Sc3Ag3Te4Se2 (C2/m)

This crystal was built from ScAgTe2 (P-3m1) by replacing 33.3% of the Te by Se in an ordered pattern.

Method
Structure relaxed by r2SCAN in the program VASP. Also run on that structure: G0W0@r2SCAN (VASP). Relaxed separately: PBEsol (VASP).

Computing times, on virtual CPUs of a shared AMD EPYC server
Method | k-points | One run
r2SCAN (VASP) | 4×4×4 | 3.5 min on 4 CPUs
PBEsol (VASP) | 4×4×4 | 2.6 min on 2 CPUs
SCAN+rVV10 (VASP) | 4×4×4 | 2.4 min on 16 CPUs
PBE0 (VASP) | 2×3×3 | 8.6 min on 16 CPUs
HSE06 (VASP) | 2×3×3 | 8.7 min on 16 CPUs
G0W0@r2SCAN (VASP) | 2×2×2 | 33 min on 16 CPUs
One run is the wall time to compute the 12-atom cell from scratch, at fixed geometry with those k-points, plus any analysis of its bands, orbitals and charges, which differs between methods.

The G0W0@r2SCAN gap is rough, as its basis and k-mesh aren't fully converged. Spin-orbit coupling is left out of the properties listed below, though the crystal holds Te.

Structure
{"space_group": "C2/m (No. 12)", "abc_angstrom": [7.101, 12.347, 6.841], "angles": [90, 90.48, 90], "sites": [["Sc", "4h", 0, 0.3444, 0.5], ["Sc", "2c", 0, 0, 0.5], ["Ag", "4g", 0, 0.3556, 0], ["Ag", "2a", 0, 0, 0], ["Se", "4i", 0.3296, 0, 0.285], ["Te", "8j", 0.3335, 0.3318, 0.2506]]}

Stability
At 0 K, the machine-learned potential PET-MAD-S 1.6+D3(BJ) finds no imaginary vibration in a supercell of 24 atoms. Its r2SCAN energy of mixing from ScAgTe2 and ScAgSe2 in the P-3m1 structure is +7 meV/atom.

Properties
Property | r2SCAN | G0W0@r2SCAN | PBEsol
Band gap (eV) | 0.63 | 1.25 | 0.08
Formation energy (eV/atom) | −1.046 | n/a | −0.878
Volume per atom (Å³) | 24.99 | n/a | 23.71
Bulk modulus (GPa) | 58 | n/a | 64
Harmonic-mean hole mass (m_e) | 0.26 | n/a | n/a
Shear modulus (GPa) | 21 | n/a | 23

In r2SCAN the gap is indirect; the valence edge is mainly Te p and Ag d; the conduction edge is mainly Sc d. PBE0 typically makes a semiconductor's gap 0.5 eV too wide. The hybrid PBE0 in the program VASP disagrees on the band gap, giving 1.71 eV.